Tetragonal Li2AgAsSe4 from first principles

Li2AgAsSe4 was built from Li2AgAsS4 (I-42m) by replacing S by Se.

VASP relaxed the cell in PBEsol, with PBE PAW potentials (Li_sv, As, Se, Ag), a 520 eV cutoff, Gaussian smearing of 0.02 eV. A copy was also relaxed with the hybrid HSE06 (VASP), the machine-learned potential PET-MAD-S 1.6 and r2SCAN (GPAW).

Computing times, on virtual CPUs of a shared Intel Xeon server
Method | k-points | One run
PBEsol (VASP) | 6×6×6 | not given
r2SCAN (GPAW) | 6×6×6 | 3.6 min on 4 CPUs
MVS (VASP) | 6×6×6 | not given
DD-RSH-CAM (VASP) | 4×4×4 | not given
HSE06 (VASP) | 3×3×3 | not given
PET-MAD-S 1.6 | n/a | under 1 s on 1 CPU
One run is the wall time to compute the 8-atom cell from scratch, at fixed geometry with those k-points, plus any analysis of its bands, orbitals and charges, which differs between methods. One run of DD-RSH-CAM (VASP) leaves out the run for its permittivity. Semilocal runs correct the energies, forces and stresses of HSE06 (VASP) for a coarse k-mesh, and a single run's time leaves them out.

The HSE06 k-mesh is coarse, which can put its gap about 0.05 eV off.

data_Li2AgAsSe4
_symmetry_space_group_name_H-M 'I-42m'
_symmetry_Int_Tables_number 121
_cell_length_a 5.848
_cell_length_b 5.848
_cell_length_c 11.002
_cell_angle_alpha 90
_cell_angle_beta 90
_cell_angle_gamma 90
loop_
_atom_site_label
_atom_site_fract_x
_atom_site_fract_y
_atom_site_fract_z
Li1 0 0.5 0.25
Se1 0.27 0.27 0.1267
As1 0 0 0.5
Ag1 0 0 0

Li has 4 Se at 2.48 Å; Ag has 4 Se at 2.63 Å; As has 4 Se at 2.36 Å.

At 0 K, PBEsol finds no imaginary vibration at the zone centre.

Property | PBEsol | HSE06 | PET-MAD-S 1.6 | r2SCAN
Band gap (eV) | 0.72 | 1.88 | n/a | 1.09
Formation energy (eV/atom) | −0.465 | −0.612 | −0.594 | −0.593
Volume per atom (Å³) | 23.52 | 24.29 | 24.17 | 24.25
Bulk modulus (GPa) | 36 | n/a | 33 | 34
Harmonic-mean electron mass (m_e) | 0.313 | 0.475 | n/a | 0.431
Harmonic-mean hole mass (m_e) | 1.22 | 1.14 | n/a | 1.18
Shear modulus (GPa) | 8 | n/a | 12 | 11
Debye temperature from elasticity (K) | 160 | n/a | 191 | 185

In PBEsol the gap is indirect; the valence edge is mainly Se p and Ag d; the conduction edge is mainly Se p and As s.